Relaxed structures: ScNi2

In ScNi2, one Sc atom in 8 was replaced by Ti, Lu or Ta. All runs used one cell of 24 atoms, in which the atoms and the lattice relaxed.

ScNi2 (Fd-3m), relaxed in PBE (VASP):
{"group": "Fd-3m", "origin": 2, "cell": {"a": 6.918}, "sites": [["Ni", "16d", 0, 0, 0.5], ["Sc", "8a", 0.125, 0.125, 0.125]]}

Ti substituting for Sc in ScNi2 (Fd-3m), 1 in 8, relaxed in PBE (VASP):
{"group": "P-43m", "cell": {"a": 6.892}, "sites": [["Ni", "4e", 0.3748, 0.3748, 0.6252], ["Ni", "12i", 0.1232, 0.1232, 0.6285], ["Sc", "3c", 0, 0.5, 0.5], ["Sc", "4e", 0.2474, 0.2474, 0.2474], ["Ti", "1a", 0, 0, 0]]}

Lu substituting for Sc in ScNi2 (Fd-3m), 1 in 8, relaxed in PBE (VASP):
{"group": "P-43m", "cell": {"a": 6.94}, "sites": [["Lu", "1a", 0, 0, 0], ["Ni", "4e", 0.3751, 0.3751, 0.6249], ["Ni", "12i", 0.126, 0.126, 0.623], ["Sc", "3c", 0, 0.5, 0.5], ["Sc", "4e", 0.2531, 0.2531, 0.2531]]}

Ta substituting for Sc in ScNi2 (Fd-3m), 1 in 8, relaxed in PBE (VASP):
{"group": "P-43m", "cell": {"a": 6.898}, "sites": [["Ni", "4e", 0.3746, 0.3746, 0.6254], ["Ni", "12i", 0.1223, 0.1223, 0.6299], ["Sc", "3c", 0, 0.5, 0.5], ["Sc", "4e", 0.2504, 0.2504, 0.2504], ["Ta", "1a", 0, 0, 0]]}
